Relaxed structures: Ge4SSe2Te

In Ge4SSe2Te at 1.5 GPa, every Ge atom was replaced by Sn or Pb. Each began in the structure of Ge4SSe2Te, and the atoms and the lattice relaxed at 1.5 GPa within its symmetry.

Ge4SSe2Te (P2/m), at 1.5 GPa, relaxed in GAM (VASP):
{"group": "P2/m", "cell": {"a": 7.121, "b": 4.113, "c": 7.122, "beta": 109.5}, "sites": [["Ge", "2m", 0.2362, 0, 0.2449], ["Ge", "2n", 0.239, 0.5, 0.7478], ["S", "1c", 0, 0, 0.5], ["Se", "1b", 0, 0.5, 0], ["Se", "1d", 0.5, 0, 0], ["Te", "1h", 0.5, 0.5, 0.5]]}

Sn4SSe2Te (P2/m), at 1.5 GPa, relaxed in r2SCAN (VASP):
{"group": "P2/m", "cell": {"a": 7.338, "b": 4.251, "c": 7.359, "beta": 109.53}, "sites": [["S", "1c", 0, 0, 0.5], ["Se", "1b", 0, 0.5, 0], ["Se", "1d", 0.5, 0, 0], ["Sn", "2m", 0.2347, 0, 0.243], ["Sn", "2n", 0.2383, 0.5, 0.7487], ["Te", "1h", 0.5, 0.5, 0.5]]}

Sn4SSe2Te (P2/m), at 1.5 GPa, relaxed in PBEsol (VASP):
{"group": "P2/m", "cell": {"a": 7.256, "b": 4.201, "c": 7.279, "beta": 109.54}, "sites": [["S", "1c", 0, 0, 0.5], ["Se", "1b", 0, 0.5, 0], ["Se", "1d", 0.5, 0, 0], ["Sn", "2m", 0.234, 0, 0.2427], ["Sn", "2n", 0.2375, 0.5, 0.7482], ["Te", "1h", 0.5, 0.5, 0.5]]}

Sn4SSe2Te (P2/m), at 1.5 GPa, relaxed in GAM (VASP):
{"group": "P2/m", "cell": {"a": 7.598, "b": 4.386, "c": 7.6, "beta": 109.52}, "sites": [["S", "1d", 0.5, 0, 0], ["Se", "1b", 0, 0.5, 0], ["Se", "1c", 0, 0, 0.5], ["Sn", "2m", 0.2451, 0, 0.2349], ["Sn", "2n", 0.2512, 0.5, 0.7602], ["Te", "1h", 0.5, 0.5, 0.5]]}

Pb4SSe2Te (P2/m), at 1.5 GPa, relaxed in r2SCAN (VASP):
{"group": "P2/m", "cell": {"a": 7.547, "b": 4.362, "c": 7.553, "beta": 109.51}, "sites": [["Pb", "2m", 0.2353, 0, 0.243], ["Pb", "2n", 0.2389, 0.5, 0.749], ["S", "1c", 0, 0, 0.5], ["Se", "1b", 0, 0.5, 0], ["Se", "1d", 0.5, 0, 0], ["Te", "1h", 0.5, 0.5, 0.5]]}

Pb4SSe2Te (P2/m), at 1.5 GPa, relaxed in PBEsol (VASP):
{"group": "P2/m", "cell": {"a": 7.453, "b": 4.303, "c": 7.456, "beta": 109.53}, "sites": [["Pb", "2m", 0.2351, 0, 0.2427], ["Pb", "2n", 0.2381, 0.5, 0.7485], ["S", "1c", 0, 0, 0.5], ["Se", "1b", 0, 0.5, 0], ["Se", "1d", 0.5, 0, 0], ["Te", "1h", 0.5, 0.5, 0.5]]}

Pb4SSe2Te (P2/m), at 1.5 GPa, relaxed in GAM (VASP):
{"group": "P2/m", "cell": {"a": 7.764, "b": 4.484, "c": 7.773, "beta": 109.47}, "sites": [["Pb", "2m", 0.2444, 0, 0.2354], ["Pb", "2n", 0.2516, 0.5, 0.7609], ["S", "1d", 0.5, 0, 0], ["Se", "1b", 0, 0.5, 0], ["Se", "1c", 0, 0, 0.5], ["Te", "1h", 0.5, 0.5, 0.5]]}
